SrPt2B2C (I4/mmm)

The starting structure is a calculated one from the Alexandria database (agm002136854).

Method
VASP relaxed the cell in r2SCAN, with PBE PAW potentials (B, C, Sr_sv, Pt), a 520 eV cutoff, Gaussian smearing of 0.1 eV. A copy was also relaxed with PBEsol (VASP) and the machine-learned potential PET-OMAD-S.

Computing times, on virtual CPUs of a shared Intel Xeon server
Method | k-points | One run
r2SCAN (VASP) | 9×9×9 | not given
r2SCAN (GPAW) | 9×9×9 | 2.1 min on 8 CPUs
PBEsol (VASP) | 9×9×9 | not given
HSE06 (VASP) | 8×8×8 | not given
PET-OMAD-S | n/a | under 1 s on 1 CPU
One run is the wall time to compute the 6-atom cell from scratch, at fixed geometry with those k-points, plus any analysis of its bands, orbitals and charges, which differs between methods. HSE06 (VASP) takes its exact exchange from every second k-point along each axis.

The formation energy's elemental references include diamond-cubic C. The density of states is a broadened average over interpolated bands, and can be 20% or more from the value at the Fermi level itself.

Structure
data_SrPt2B2C
_symmetry_space_group_name_H-M 'I4/mmm'
_symmetry_Int_Tables_number 139
_cell_length_a 3.91
_cell_length_b 3.91
_cell_length_c 10.58
_cell_angle_alpha 90
_cell_angle_beta 90
_cell_angle_gamma 90
loop_
_atom_site_label
_atom_site_fract_x
_atom_site_fract_y
_atom_site_fract_z
B1 0 0 0.361
C1 0 0 0.5
Sr1 0 0 0
Pt1 0 0.5 0.25

Stability
At 0 K, PBEsol finds no imaginary vibration at the zone centre.

Properties
Formation energy (eV/atom): r2SCAN gives −0.583, PBEsol gives −0.502, PET-OMAD-S gives −0.505
Volume per atom (Å³): r2SCAN gives 13.48, PBEsol gives 13.22, PET-OMAD-S gives 13.19
Bulk modulus (GPa): PBEsol gives 186, PET-OMAD-S gives 174
Density of states at E_F (states/eV per atom): r2SCAN gives 0.14, PBEsol gives 0.16
Shear modulus (GPa): PBEsol gives 78, PET-OMAD-S gives 68
Debye temperature from elasticity (K): PBEsol gives 381, PET-OMAD-S gives 356
Highest phonon at Γ (cm⁻¹): PBEsol gives 1312, PET-OMAD-S gives 1290

It has no band gap in r2SCAN, and the states at the Fermi level are mainly Pt d and Pt p. It has none in HSE06 either.